NaFeBr4 (P4/mmm)

This crystal was built from RbFeF4 (P4/mmm) by replacing F by Br, then replacing Rb by Na.

How was it computed?
The geometry is from r2SCAN (our DFT code, 500 eV cutoff) under symmetry constraints. Values from PBEsol (our DFT code) and the machine-learned potential SevenNet-l3i5 follow a separate relaxation.

Computing times, on virtual CPUs of a shared Intel Xeon (Granite Rapids) server
Method | k-points | One run
r2SCAN (our DFT code) | 4×4×4 | 94 s on 6 CPUs
r2SCAN (VASP) | 4×4×4 | not given
PBEsol (our DFT code) | 4×4×4 | 78 s on 4 CPUs
SevenNet-l3i5 | n/a | under 1 s on 1 CPU
One run is the wall time to compute the 12-atom cell from scratch, at fixed geometry with those k-points, plus any analysis of its bands, orbitals and charges, which differs between methods.

A machine-learned potential finds that this structure, once disturbed, distorts and gains at least 280 meV per atom. The formation energy's elemental references include the Br2 molecule. Bulk NaFeBr4 was computed with one antiparallel order, which can lower its symmetry. At its relaxed geometry under PBEsol, the parallel order ends about 205 meV per magnetic atom higher, and no other order was tried.

Where are the atoms?
The crystal is tetragonal, P4/mmm (No. 123), with a = 5.011 Å, c = 8.335 Å. Its sites are Br 2h (1/2, 1/2, 0.198), 2e (0, 1/2, 1/2); Fe 1d (1/2, 1/2, 1/2); Na 1a (0, 0, 0). Na has 8 Br at 3.91 Å; Fe has 6 Br at 2.51 to 2.52 Å.

What is known of its stability?
At 0 K, SevenNet-l3i5 finds it unstable, with imaginary vibration at the zone centre (down to 100i cm⁻¹).

What does the calculation predict?
Method | Band gap (eV) | Formation energy (eV/atom) | Volume per atom (Å³)
r2SCAN | 0.86 | −0.937 | 34.89
PBEsol | 0.24 | −0.726 | 33.24
SevenNet-l3i5 | n/a | −0.643 | 32.73

In r2SCAN the gap is direct; the valence edge is mainly Br p; the conduction edge is mainly Fe d. In VASP, r2SCAN gives a band gap of 0.77 eV.